Relaxed structures: KLiTe

In KLiTe, one K atom in 8 was replaced by Na, Sr or Ba. All runs used one cell of 24 atoms, in which the atoms and the lattice relaxed.

Na substituting for K in KLiTe (P4/nmm), 1 in 8, relaxed in PBEsol (GPAW):
{"group": "I4mm", "cell": {"a": 9.475, "c": 15.281}, "sites": [["K", "2a", 0, 0, 0.8317], ["K", "4b", 0, 0.5, 0.3304], ["K", "8c", 0.248, 0.248, 0.1688], ["Li", "8d", 0, 0.2484, 0.5002], ["Li", "8d", 0, 0.2517, 0.999], ["Na", "2a", 0, 0, 0.3425], ["Te", "2a", 0, 0, 0.1011], ["Te", "2a", 0, 0, 0.6021], ["Te", "4b", 0, 0.5, 0.0996], ["Te", "8c", 0.2465, 0.2465, 0.3977]]}

Sr substituting for K in KLiTe (P4/nmm), 1 in 8, relaxed in PBEsol (GPAW):
{"group": "I4mm", "cell": {"a": 9.535, "c": 15.425}, "sites": [["K", "2a", 0, 0, 0.8286], ["K", "4b", 0, 0.5, 0.3298], ["K", "8c", 0.2493, 0.2493, 0.6677], ["Li", "8d", 0, 0.2483, 0.0001], ["Li", "8d", 0, 0.2543, 0.5015], ["Sr", "2a", 0, 0, 0.3429], ["Te", "2a", 0, 0, 0.1068], ["Te", "2a", 0, 0, 0.5947], ["Te", "4b", 0, 0.5, 0.0986], ["Te", "8c", 0.2459, 0.2459, 0.3982]]}

Ba substituting for K in KLiTe (P4/nmm), 1 in 8, spin-polarized, relaxed in PBEsol (GPAW):
{"group": "I4mm", "cell": {"a": 9.572, "c": 15.324}, "sites": [["Ba", "2a", 0, 0, 0.3371], ["K", "2a", 0, 0, 0.8301], ["K", "4b", 0, 0.5, 0.3309], ["K", "8c", 0.2485, 0.2485, 0.6674], ["Li", "8d", 0, 0.2503, 0.0007], ["Li", "8d", 0, 0.2564, 0.5009], ["Te", "2a", 0, 0, 0.1029], ["Te", "2a", 0, 0, 0.5931], ["Te", "4b", 0, 0.5, 0.1006], ["Te", "8c", 0.2495, 0.2495, 0.3995]]}
